Orthorhombic SnMoO5 from first principles

SnMoO5 was modelled from GeWO5 (Pm; itself made from Ta2O5 by substitution) by replacing Ge by Sn, then replacing W by Mo.

Method
We optimised the atoms and lattice with plane-wave PBEsol, keeping the symmetry. For comparison we relaxed it with the machine-learned potential SevenNet-l3i5.

Computing times, on virtual CPUs of a shared Intel Xeon (Granite Rapids) server
Method | k-points | One run
PBEsol | 11×11×11 | 3 min on 2 CPUs
r2SCAN | 11×11×11 | 3.9 min on 1 CPU
SevenNet-l3i5 | n/a | under 1 s on 1 CPU
One run is the wall time to compute the 7-atom cell from scratch, at fixed geometry with those k-points, plus any analysis of its bands, orbitals and charges, which differs between methods.

A machine-learned potential finds that this structure, once disturbed, distorts and gains at least 27 meV per atom. The density of states is a broadened average over interpolated bands, and can be 20% or more from the value at the Fermi level itself. The orbitals' densities at the program's own Fermi level add up to more than the PBEsol density of states. Two such values in three are over 10% too low, and some by half.

Structure
The crystal is orthorhombic, Amm2 (No. 38), with a = 3.790 Å, b = 3.783 Å, c = 13.589 Å. Its sites are O 2b (1/2, 0, 0.1198), 2b (1/2, 0, 0.8509), 2a (0, 0, 0.7042), 2a (0, 0, 0.3312), 2a (0, 0, 0.9870); Sn 2a (0, 0, 0.1483); Mo 2a (0, 0, 0.8587).

Properties
Formation energy (eV/atom): PBEsol gives −1.684
Volume per atom (Å³): PBEsol gives 13.92, SevenNet-l3i5 gives 14.52
Density of states at E_F (states/eV per atom): PBEsol gives 0.12

It has no band gap in PBEsol, and the states at the Fermi level are mainly O p.

Stability
At 0 K, SevenNet-l3i5 finds it unstable, with imaginary vibration at the zone centre (down to 241i cm⁻¹).